Relaxed structures: Mo2GaC

One point defect at a time was put into Mo2GaC: Mo vacancy; N interstitial; O interstitial. The perfect cell has 32 atoms. Its lattice was held, and the atoms relaxed.

Mo2GaC (P63/mmc), relaxed in PBEsol (VASP):
{"group": "P6_3/mmc", "cell": {"a": 3.036, "c": 13.069}, "sites": [["C", "2a", 0, 0, 0], ["Ga", "2d", "1/3", "2/3", 0.75], ["Mo", "4f", "1/3", "2/3", 0.0889]]}

A neutral Mo vacancy in Mo2GaC (P63/mmc), 32-atom cell, relaxed in PBEsol (VASP):
{"group": "P3m1", "cell": {"a": 6.071, "c": 13.069}, "sites": [["C", "1c", "2/3", "1/3", 0.5019], ["C", "1c", "2/3", "1/3", 0.9987], ["C", "3d", 0.16, 0.3199, 0.9944], ["C", "3d", 0.1669, 0.3339, 0.5005], ["Ga", "1a", 0, 0, 0.2494], ["Ga", "1b", "1/3", "2/3", 0.7528], ["Ga", "3d", 0.3246, 0.1623, 0.7538], ["Ga", "3d", 0.5006, 0.0011, 0.2492], ["Mo", "1a", 0, 0, 0.5911], ["Mo", "1b", "1/3", "2/3", 0.0872], ["Mo", "1b", "1/3", "2/3", 0.4106], ["Mo", "3d", 0.0011, 0.5005, 0.5896], ["Mo", "3d", 0.0097, 0.5049, 0.9148], ["Mo", "3d", 0.3223, 0.1611, 0.0853], ["Mo", "3d", 0.3357, 0.1679, 0.4116]]}

A neutral N interstitial in Mo2GaC (P63/mmc), 32-atom cell, relaxed in PBEsol (VASP):
{"group": "P-6m2", "cell": {"a": 6.071, "c": 13.069}, "sites": [["C", "2i", "2/3", "1/3", 0.2508], ["C", "6n", 0.1703, 0.3406, 0.2504], ["Ga", "1a", 0, 0, 0], ["Ga", "1d", "1/3", "2/3", 0.5], ["Ga", "3j", 0.5187, 0.0373, 0], ["Ga", "3k", 0.3284, 0.1642, 0.5], ["Mo", "2g", 0, 0, 0.3369], ["Mo", "2h", "1/3", "2/3", 0.1594], ["Mo", "6n", 0.3301, 0.1651, 0.1632], ["Mo", "6n", 0.5003, 0.0005, 0.3402], ["N", "1c", "1/3", "2/3", 0]]}

A neutral O interstitial in Mo2GaC (P63/mmc), 32-atom cell, relaxed in PBEsol (VASP):
{"group": "P3m1", "cell": {"a": 6.071, "c": 13.069}, "sites": [["C", "1b", "1/3", "2/3", 0.0017], ["C", "1b", "1/3", "2/3", 0.5094], ["C", "3d", 0.3378, 0.1689, 0.9964], ["C", "3d", 0.3419, 0.1709, 0.5032], ["Ga", "1a", 0, 0, 0.7519], ["Ga", "1c", "2/3", "1/3", 0.2504], ["Ga", "3d", 0.0051, 0.5025, 0.7511], ["Ga", "3d", 0.1519, 0.3037, 0.2443], ["Mo", "1a", 0, 0, 0.0784], ["Mo", "1a", 0, 0, 0.4156], ["Mo", "1c", "2/3", "1/3", 0.5975], ["Mo", "1c", "2/3", "1/3", 0.9073], ["Mo", "3d", 0.0016, 0.5008, 0.4159], ["Mo", "3d", 0.1656, 0.3312, 0.5918], ["Mo", "3d", 0.1687, 0.3375, 0.9095], ["Mo", "3d", 0.502, 0.004, 0.087], ["O", "1b", "1/3", "2/3", 0.3207]]}
